Relaxed structures: Mg4CdZn3O8

One point defect at a time was put into Mg4CdZn3O8: O vacancy (site 4 of 8); Mg vacancy (site 1 of 4); Zn vacancy (site 2 of 3). The perfect cell has 32 atoms. Its lattice was held, and the atoms relaxed.

Mg4CdZn3O8 (P1), relaxed in r2SCAN (VASP):
32
Lattice="-5.96 1.6463 0.0467 0 6.5851 0 -0.5481 -1.6463 -10.0616" pbc="T T T"
O -3.259 1.646 -9.36
O -3.259 4.938 -9.36
O -0.518 0.001 -9.017
O -0.518 3.294 -9.017
Zn -1.465 1.648 -8.449
Zn -1.465 4.94 -8.449
Zn -4.735 1.65 -8.012
Zn -4.735 4.942 -8.012
O -4.678 3.295 -6.911
O -4.678 6.588 -6.911
O -1.604 1.644 -6.51
O -1.604 4.937 -6.51
Cd -2.8 -0.002 -5.807
Cd -2.8 3.291 -5.807
Zn -5.936 3.296 -5.381
Zn -5.936 6.588 -5.381
O -5.88 1.648 -4.221
O -5.88 4.941 -4.221
O -3.168 3.291 -3.657
O -3.168 6.584 -3.657
Mg -4.143 1.645 -3.232
Mg -4.143 4.937 -3.232
Mg -1.356 -0.001 -2.865
Mg -1.356 3.291 -2.865
O -1.299 1.645 -1.771
O -1.299 4.937 -1.771
O -4.529 1.645 -1.31
O -4.529 4.937 -1.31
Mg -5.495 3.291 -0.806
Mg -5.495 6.584 -0.806
Mg -2.747 1.646 -0.39
Mg -2.747 4.938 -0.39

Mg4CdZn3O8 (P1), relaxed in PBEsol (VASP):
32
Lattice="-5.9682 1.649 0.0456 0 6.5962 0 -0.5505 -1.649 -10.0469" pbc="T T T"
O -3.263 1.649 -9.333
O -3.263 4.947 -9.333
O -0.524 0 -8.991
O -0.524 3.299 -8.991
Zn -1.468 1.65 -8.428
Zn -1.468 4.948 -8.428
Zn -4.743 1.649 -7.997
Zn -4.743 4.947 -7.997
O -4.695 3.298 -6.903
O -4.695 6.596 -6.903
O -1.622 1.65 -6.491
O -1.622 4.948 -6.491
Cd -2.819 0.001 -5.807
Cd -2.819 3.299 -5.807
Zn -5.955 3.298 -5.374
Zn -5.955 6.596 -5.374
O -5.884 1.649 -4.229
O -5.884 4.947 -4.229
O -3.166 3.298 -3.662
O -3.166 6.596 -3.662
Mg -4.142 1.649 -3.24
Mg -4.142 4.947 -3.24
Mg -1.352 0 -2.871
Mg -1.352 3.298 -2.871
O -1.297 1.649 -1.77
O -1.297 4.947 -1.77
O -4.529 1.649 -1.31
O -4.529 4.947 -1.31
Mg -5.498 3.298 -0.802
Mg -5.498 6.596 -0.802
Mg -2.744 1.649 -0.384
Mg -2.744 4.947 -0.384

A neutral O vacancy (site 4 of 8) in Mg4CdZn3O8 (P1), 32-atom cell, relaxed in r2SCAN (VASP):
31
Lattice="-5.96 1.6463 0.0467 0 6.5851 0 -0.5481 -1.6463 -10.0616" pbc="T T T"
O -3.207 1.644 -9.337
O -3.237 4.943 -9.317
O -6.391 1.637 -8.945
O -6.411 4.959 -8.906
Zn -1.403 1.64 -8.392
Zn -1.439 4.957 -8.411
Zn -4.663 1.629 -7.971
Zn -4.686 5.004 -7.918
O -4.69 3.291 -6.89
O -1.709 1.556 -6.472
O -1.602 5.039 -6.472
Cd -3.238 -0.014 -6.089
Cd -2.761 3.325 -5.796
Zn -6.013 3.241 -5.38
Zn -5.922 6.605 -5.389
O -5.847 1.631 -4.209
O -5.912 4.932 -4.244
O -3.16 6.571 -3.785
O -3.163 3.298 -3.65
Mg -4.147 4.951 -3.267
Mg -4.105 1.625 -3.249
Mg -1.378 -0.013 -2.926
Mg -1.358 3.295 -2.855
O -1.287 1.626 -1.774
O -1.292 4.951 -1.754
O -4.49 1.634 -1.308
O -4.521 4.947 -1.317
Mg -5.473 3.28 -0.818
Mg -5.484 6.595 -0.783
Mg -2.723 1.641 -0.384
Mg -2.744 4.945 -0.381

A neutral O vacancy (site 4 of 8) in Mg4CdZn3O8 (P1), 32-atom cell, relaxed in PBEsol (VASP):
31
Lattice="-5.9682 1.649 0.0456 0 6.5962 0 -0.5505 -1.649 -10.0469" pbc="T T T"
O -3.212 1.646 -9.308
O -3.246 4.951 -9.292
O -6.401 1.636 -8.916
O -6.422 4.966 -8.877
Zn -1.406 1.639 -8.375
Zn -1.448 4.963 -8.396
Zn -4.669 1.622 -7.943
Zn -4.692 5.01 -7.897
O -4.697 3.295 -6.876
O -1.722 1.555 -6.456
O -1.62 5.05 -6.458
Cd -3.246 -0.014 -6.078
Cd -2.767 3.329 -5.797
Zn -6.023 3.251 -5.376
Zn -5.934 6.618 -5.396
O -5.917 4.944 -4.257
O -5.855 1.634 -4.221
O -3.161 6.584 -3.795
O -3.164 3.306 -3.657
Mg -4.109 1.63 -3.259
Mg -4.15 4.961 -3.277
Mg -1.378 -0.012 -2.93
Mg -1.355 3.302 -2.86
O -1.289 1.629 -1.773
O -1.293 4.961 -1.752
O -4.495 1.638 -1.31
O -4.526 4.956 -1.318
Mg -5.479 3.286 -0.813
Mg -5.491 6.607 -0.778
Mg -2.726 1.644 -0.377
Mg -2.748 4.952 -0.374

A neutral Mg vacancy (site 1 of 4) in Mg4CdZn3O8 (P1), 32-atom cell, spin-polarized, relaxed in r2SCAN (VASP):
31
Lattice="-5.96 1.6463 0.0467 0 6.5851 0 -0.5481 -1.6463 -10.0616" pbc="T T T"
O -3.219 1.378 -9.177
O -3.241 5.222 -9.151
O -6.423 1.658 -8.96
O -0.5 3.319 -8.954
Zn -1.436 1.663 -8.466
Zn -1.448 4.963 -8.431
Zn -4.716 1.642 -7.986
Zn -4.729 4.965 -7.942
O -4.639 3.292 -6.917
O -4.732 6.607 -6.851
O -1.588 1.642 -6.523
O -1.619 4.944 -6.488
Cd -2.817 0.017 -5.842
Cd -2.773 3.277 -5.776
Zn -5.92 3.267 -5.413
Zn -5.973 6.574 -5.334
O -5.862 4.893 -4.29
O -5.856 1.659 -4.247
O -3.167 6.576 -3.684
O -3.13 3.276 -3.632
Mg -4.13 4.928 -3.267
Mg -4.14 1.637 -3.235
Mg -1.35 -0.007 -2.932
Mg -1.277 3.229 -2.866
O -1.126 4.92 -1.943
O -1.326 1.577 -1.793
O -4.934 4.99 -1.511
O -4.54 1.674 -1.316
Mg -5.543 3.283 -0.812
Mg -5.522 6.657 -0.743
Mg -2.767 1.642 -0.482

A neutral Mg vacancy (site 1 of 4) in Mg4CdZn3O8 (P1), 32-atom cell, spin-polarized, relaxed in PBEsol (VASP):
31
Lattice="-5.9682 1.649 0.0456 0 6.5962 0 -0.5505 -1.649 -10.0469" pbc="T T T"
O -3.231 1.398 -9.156
O -3.235 5.195 -9.124
O -6.445 1.652 -8.921
O -0.5 3.314 -8.934
Zn -1.457 1.666 -8.467
Zn -1.458 4.952 -8.414
Zn -4.721 1.641 -7.979
Zn -4.726 4.957 -7.948
O -4.647 3.291 -6.902
O -4.737 6.606 -6.85
O -1.591 1.65 -6.515
O -1.611 4.948 -6.464
Cd -2.817 0.016 -5.853
Cd -2.778 3.283 -5.768
Zn -5.928 3.293 -5.399
Zn -5.962 6.592 -5.314
O -5.867 1.676 -4.26
O -5.848 4.911 -4.29
O -3.179 6.605 -3.715
O -3.117 3.277 -3.642
Mg -4.145 1.649 -3.235
Mg -4.1 4.938 -3.242
Mg -1.367 0.012 -2.934
Mg -1.257 3.26 -2.841
O -1.183 4.966 -1.949
O -1.334 1.592 -1.782
O -4.942 4.977 -1.509
O -4.55 1.661 -1.309
Mg -5.546 3.28 -0.806
Mg -5.569 6.65 -0.776
Mg -2.774 1.63 -0.458

A neutral Zn vacancy (site 2 of 3) in Mg4CdZn3O8 (P1), 32-atom cell, spin-polarized, relaxed in r2SCAN (VASP):
31
Lattice="-5.96 1.6463 0.0467 0 6.5851 0 -0.5481 -1.6463 -10.0616" pbc="T T T"
O -3.022 1.618 -9.475
O -3.248 4.893 -9.363
O -0.777 0.031 -9.12
O -0.52 3.322 -9.029
Zn -1.416 1.676 -8.403
Zn -1.445 4.944 -8.409
Zn -4.719 4.926 -8.091
O -4.724 3.536 -6.778
O -4.735 6.331 -6.795
O -1.598 1.677 -6.482
O -1.626 4.965 -6.483
Cd -2.842 0.052 -5.867
Cd -2.827 3.302 -5.822
Zn -5.958 3.318 -5.307
Zn -5.978 6.566 -5.333
O -5.863 1.643 -4.231
O -5.919 4.948 -4.161
O -3.187 3.295 -3.661
O -3.177 6.581 -3.691
Mg -4.129 1.64 -3.221
Mg -4.153 4.944 -3.234
Mg -1.365 -0.014 -2.912
Mg -1.39 3.286 -2.847
O -1.275 1.61 -1.832
O -1.274 4.952 -1.801
O -4.483 1.642 -1.287
O -4.503 4.93 -1.297
Mg -5.483 3.284 -0.825
Mg -5.482 6.585 -0.821
Mg -2.666 1.595 -0.394
Mg -2.705 4.929 -0.416

A neutral Zn vacancy (site 2 of 3) in Mg4CdZn3O8 (P1), 32-atom cell, spin-polarized, relaxed in PBEsol (VASP):
31
Lattice="-5.9682 1.649 0.0456 0 6.5962 0 -0.5505 -1.649 -10.0469" pbc="T T T"
O -3.061 1.649 -9.46
O -3.273 4.914 -9.32
O -0.769 0.01 -9.087
O -0.526 3.319 -8.992
Zn -1.451 1.662 -8.423
Zn -1.461 4.954 -8.404
Zn -4.746 4.935 -8.039
O -4.704 3.518 -6.761
O -4.732 6.373 -6.78
O -1.586 1.665 -6.485
O -1.624 4.96 -6.469
Cd -2.839 0.044 -5.875
Cd -2.817 3.285 -5.827
Zn -5.946 3.314 -5.314
Zn -5.97 6.579 -5.328
O -5.872 1.645 -4.235
O -5.928 4.952 -4.174
O -3.181 3.299 -3.672
O -3.174 6.594 -3.708
Mg -4.128 1.643 -3.227
Mg -4.152 4.952 -3.248
Mg -1.366 -0.007 -2.909
Mg -1.386 3.295 -2.838
O -1.278 1.616 -1.818
O -1.287 4.97 -1.792
O -4.49 1.641 -1.29
O -4.524 4.949 -1.308
Mg -5.482 3.288 -0.808
Mg -5.498 6.602 -0.815
Mg -2.676 1.619 -0.374
Mg -2.733 4.95 -0.407
